Relaxed structures: Sn4S5Se3

Biaxial strain was applied to Sn4S5Se3 in the (001) plane. Positive strain is tensile. Indices refer to the conventional cell of the ordered crystal (Cm). On the cubic axes of the simpler crystal in which S and Se aren't told apart, (001) is of the type {111}. The atoms and the rest of the lattice relaxed, so that the only stress is the imposed one.

Sn4S5Se3 (Cm), -2% biaxial strain in the (001) plane, relaxed in PBEsol (VASP):
{"group": "Cm", "cell": {"a": 12.509, "b": 7.4, "c": 7.371, "beta": 123.85}, "sites": [["S", "2a", 0.3725, 0.5, 0.6165], ["S", "4b", 0.1228, 0.2568, 0.6231], ["S", "4b", 0.1288, 0.2562, 0.1317], ["Se", "2a", 0.3669, 0, 0.6332], ["Se", "2a", 0.3691, 0, 0.1107], ["Se", "2a", 0.3855, 0.5, 0.1213], ["Sn", "2a", 0.1259, 0.5, 0.3763], ["Sn", "2a", 0.1262, 0.5, 0.8781], ["Sn", "4b", 0.3754, 0.2514, 0.3771]]}

Sn4S5Se3 (Cm), -3% biaxial strain in the (001) plane, relaxed in PBEsol (VASP):
{"group": "Cm", "cell": {"a": 12.381, "b": 7.325, "c": 7.369, "beta": 123.46}, "sites": [["S", "2a", 0.3728, 0.5, 0.6171], ["S", "4b", 0.1234, 0.2547, 0.6231], ["S", "4b", 0.1282, 0.2541, 0.1319], ["Se", "2a", 0.3658, 0, 0.6338], ["Se", "2a", 0.3687, 0, 0.1098], ["Se", "2a", 0.3865, 0.5, 0.1205], ["Sn", "2a", 0.1259, 0.5, 0.3764], ["Sn", "2a", 0.1262, 0.5, 0.8783], ["Sn", "4b", 0.3755, 0.2513, 0.3771]]}

Sn4S5Se3 (Cm), -3% biaxial strain in the (001) plane, other dimensions held, relaxed in PBEsol (VASP):
{"group": "Cm", "cell": {"a": 12.381, "b": 7.325, "c": 7.304, "beta": 123.81}, "sites": [["S", "2a", 0.3738, 0.5, 0.6204], ["S", "4b", 0.1242, 0.254, 0.6246], ["S", "4b", 0.1274, 0.2534, 0.1304], ["Se", "2a", 0.3654, 0, 0.6342], ["Se", "2a", 0.3675, 0, 0.1064], ["Se", "2a", 0.387, 0.5, 0.1201], ["Sn", "2a", 0.1258, 0.5, 0.3763], ["Sn", "2a", 0.1263, 0.5, 0.8783], ["Sn", "4b", 0.3755, 0.2513, 0.3771]]}
